Relaxed structures: AlGa3N4

In AlGa3N4, one Al atom in 4 was replaced by B or Mg. All runs used one cell of 32 atoms, in which the atoms and the lattice relaxed.

AlGa3N4 (P-43m), relaxed in LDA (GPAW):
{"group": "P-43m", "cell": {"a": 4.473}, "sites": [["Al", "1b", 0.5, 0.5, 0.5], ["Ga", "3d", 0, 0, 0.5], ["N", "4e", 0.2569, 0.2569, 0.7431]]}

AlGa3N4 (P-43m), relaxed in SCAN (VASP):
{"group": "P-43m", "cell": {"a": 4.461}, "sites": [["Al", "1b", 0.5, 0.5, 0.5], ["Ga", "3d", 0, 0, 0.5], ["N", "4e", 0.2558, 0.2558, 0.7442]]}

B substituting for Al in AlGa3N4 (P-43m), 1 in 4, relaxed in r2SCAN (VASP):
{"group": "I-43m", "cell": {"a": 8.848}, "sites": [["Al", "6b", 0, 0, 0.5], ["B", "2a", 0, 0, 0], ["Ga", "24g", 0.001, 0.2458, 0.7542], ["N", "8c", 0.1079, 0.1079, 0.1079], ["N", "24g", 0.1212, 0.3758, 0.3758]]}

B substituting for Al in AlGa3N4 (P-43m), 1 in 4, relaxed in PBEsol (VASP):
{"group": "I-43m", "cell": {"a": 8.836}, "sites": [["Al", "6b", 0, 0, 0.5], ["B", "2a", 0, 0, 0], ["Ga", "24g", 0.0009, 0.2456, 0.7544], ["N", "8c", 0.1074, 0.1074, 0.1074], ["N", "24g", 0.1215, 0.3753, 0.3753]]}

B substituting for Al in AlGa3N4 (P-43m), 1 in 4, relaxed in LDA (GPAW):
{"group": "I-43m", "cell": {"a": 8.85}, "sites": [["Al", "6b", 0, 0, 0.5], ["B", "2a", 0, 0, 0], ["Ga", "24g", 0.0006, 0.2454, 0.7546], ["N", "8c", 0.1063, 0.1063, 0.1063], ["N", "24g", 0.1205, 0.3763, 0.3763]]}

B substituting for Al in AlGa3N4 (P-43m), 1 in 4, relaxed in SCAN (VASP):
{"group": "I-43m", "cell": {"a": 8.838}, "sites": [["Al", "6b", 0, 0, 0.5], ["B", "2a", 0, 0, 0], ["Ga", "24g", 0.0008, 0.2459, 0.7541], ["N", "8c", 0.1079, 0.1079, 0.1079], ["N", "24g", 0.1213, 0.3759, 0.3759]]}

Mg substituting for Al in AlGa3N4 (P-43m), 1 in 4, relaxed in r2SCAN (VASP):
{"group": "I-43m", "cell": {"a": 8.982}, "sites": [["Al", "6b", 0, 0, 0.5], ["Ga", "24g", 0.0009, 0.2507, 0.2507], ["Mg", "2a", 0, 0, 0], ["N", "8c", 0.131, 0.131, 0.131], ["N", "24g", 0.1211, 0.1211, 0.6226]]}

Mg substituting for Al in AlGa3N4 (P-43m), 1 in 4, relaxed in PBEsol (VASP):
{"group": "I-43m", "cell": {"a": 8.972}, "sites": [["Al", "6b", 0, 0, 0.5], ["Ga", "24g", 0.0009, 0.2507, 0.2507], ["Mg", "2a", 0, 0, 0], ["N", "8c", 0.1313, 0.1313, 0.1313], ["N", "24g", 0.1215, 0.1215, 0.623]]}

Mg substituting for Al in AlGa3N4 (P-43m), 1 in 4, relaxed in LDA (GPAW):
{"group": "I-43m", "cell": {"a": 8.986}, "sites": [["Al", "6b", 0, 0, 0.5], ["Ga", "24g", 0.0004, 0.2508, 0.2508], ["Mg", "2a", 0, 0, 0], ["N", "8c", 0.1299, 0.1299, 0.1299], ["N", "24g", 0.1206, 0.1206, 0.6219]]}

Mg substituting for Al in AlGa3N4 (P-43m), 1 in 4, relaxed in SCAN (VASP):
{"group": "I-43m", "cell": {"a": 8.97}, "sites": [["Al", "6b", 0, 0, 0.5], ["Ga", "24g", 0.0015, 0.251, 0.251], ["Mg", "2a", 0, 0, 0], ["N", "8c", 0.1312, 0.1312, 0.1312], ["N", "24g", 0.1209, 0.1209, 0.6228]]}
